Relaxed structures: FeB2

In FeB2, every B atom was replaced by C, P or Ga. Each began in the structure of FeB2, and the atoms and the lattice relaxed within its symmetry.

FeB2 (Pmmn), relaxed in HSEsol (our DFT code):
{"group": "Pmmn", "origin": 2, "cell": {"a": 2.688, "b": 4.357, "c": 3.729}, "sites": [["B", "4e", 0.25, 0.0471, 0.6485], ["Fe", "2a", 0.25, 0.25, 0.1524]]}

FeB2 (Pmmn), relaxed in LDA (CP2K):
{"group": "Pmmn", "origin": 2, "cell": {"a": 2.728, "b": 4.343, "c": 3.705}, "sites": [["B", "4e", 0.25, 0.0461, 0.6443], ["Fe", "2a", 0.25, 0.25, 0.1504]]}

FeC2 (Pmmn), spin-polarized, relaxed in PBEsol (our DFT code):
{"group": "Pmmn", "origin": 2, "cell": {"a": 2.503, "b": 4.377, "c": 4.006}, "sites": [["C", "4e", 0.25, 0.083, 0.5327], ["Fe", "2a", 0.25, 0.25, 0.9936]]}

FeP2 (Immm), relaxed in PBEsol (our DFT code):
{"group": "Immm", "cell": {"a": 3.626, "b": 3.926, "c": 5.213}, "sites": [["Fe", "2a", 0, 0, 0], ["P", "4j", 0, 0.5, 0.2366]]}

FeP2 (Immm), relaxed in r2SCAN (our DFT code) (doubtful: it relaxed to a cell whose proportions differ from the given one's by over 8%):
{"group": "Immm", "cell": {"a": 3.675, "b": 4.138, "c": 4.98}, "sites": [["Fe", "2a", 0, 0, 0], ["P", "4j", 0, 0.5, 0.2296]]}

FeGa2 (started in Fm-3m), not the ground state, relaxed in r2SCAN (our DFT code) (doubtful):
{"group": "Immm", "cell": {"a": 3.974, "b": 3.982, "c": 5.63}, "sites": [["Fe", "2b", 0, 0.5, 0.5], ["Ga", "4i", 0, 0, 0.2505]]}

FeGa2 (started in Fm-3m), not the ground state, relaxed in HSEsol (our DFT code) (doubtful):
{"group": "I4/mmm", "cell": {"a": 3.934, "c": 5.554}, "sites": [["Fe", "2a", 0, 0, 0], ["Ga", "4d", 0, 0.5, 0.25]]}

FeGa2 (started in Fm-3m), not the ground state, relaxed in LDA (CP2K) (doubtful):
{"group": "I4/mmm", "cell": {"a": 3.934, "c": 5.567}, "sites": [["Fe", "2a", 0, 0, 0], ["Ga", "4d", 0, 0.5, 0.25]]}

FeC2 (Cmmm), held on the lattice of FeB2, spin-polarized, relaxed in PBEsol (our DFT code):
{"group": "Cmmm", "cell": {"a": 2.752, "b": 4.373, "c": 3.733}, "sites": [["C", "4j", 0, 0.1676, 0.5], ["Fe", "2a", 0, 0, 0]]}

FeC2 (Cmmm), held on the lattice of FeB2, spin-polarized, relaxed in r2SCAN (our DFT code) (doubtful):
{"group": "Cmmm", "cell": {"a": 2.762, "b": 4.389, "c": 3.741}, "sites": [["C", "4j", 0, 0.1678, 0.5], ["Fe", "2a", 0, 0, 0]]}

FeC2 (Cmmm), held on the lattice of FeB2, spin-polarized, relaxed in HSE06 (our DFT code) (doubtful):
{"group": "Cmmm", "cell": {"a": 2.7, "b": 4.382, "c": 3.753}, "sites": [["C", "4j", 0, 0.1669, 0.5], ["Fe", "2a", 0, 0, 0]]}
